Crystal record: Hg4P2BrCl (I-4)

Hg4P2BrCl was modelled from Zn2PBr (I-42d) by replacing 50% of the Br by Cl in an ordered pattern, then replacing Zn by Hg.

The geometry is from r2SCAN (VASP, 500 eV cutoff) under symmetry constraints. Single-point runs followed with the hybrid HSE06 (VASP). Values from PBEsol (VASP) and the machine-learned potential MACE-MPA-0 follow a separate relaxation.

Computing times, on virtual CPUs of a shared AMD EPYC server
Method | k-points | One run
r2SCAN (VASP) | 10×10×10 | not given
r2SCAN (GPAW) | 10×10×10 | 13 min on 8 CPUs
PBEsol (VASP) | 10×10×10 | not given
HSE12s (VASP) | 3×3×3 | not given
HSE06 (VASP) | 5×5×5 | not given
MACE-MPA-0 | n/a | under 1 s on 1 CPU
One run is the wall time to compute the 8-atom cell from scratch, at fixed geometry with those k-points, plus any analysis of its bands, orbitals and charges, which differs between methods. Semilocal runs correct the energies, forces and stresses of HSE12s (VASP) for a coarse k-mesh, and a single run's time leaves them out.

Spin-orbit coupling is left out of the properties listed below, though the crystal holds Hg. The formation energy's elemental references include the Br2 molecule and orthorhombic P.

Method | Band gap (eV) | Formation energy (eV/atom) | Volume per atom (Å³)
r2SCAN | 1.04 | −0.253 | 29.94
HSE06 | 1.58 | n/a | n/a
PBEsol | 0.55 | −0.198 | 28.98
MACE-MPA-0 | n/a | −0.237 | 30.78

In r2SCAN the gap is nearly direct; the conduction edge is mainly Hg s and P s.

At 0 K, MACE-MPA-0 finds it unstable, with imaginary vibration at the zone centre (down to 41i cm⁻¹).

The crystal is tetragonal (I-4). Its primitive cell in extended XYZ format, in Å:
8
Lattice="-3.0422 3.0422 6.4706 3.0422 -3.0422 6.4706 3.0422 3.0422 -6.4706" pbc="T T T"
P 0 3.042 3.235
P 0 0 0
Hg 1.536 2.061 4.839
Hg 2.061 -1.536 8.102
Hg 1.506 0.982 -1.632
Hg 0.982 4.578 1.632
Cl 3.042 0 3.235
Br 0 0 6.471

Hg has 1 Br at 3.04, 1 Cl at 3.01 and 2 P at 2.43 Å.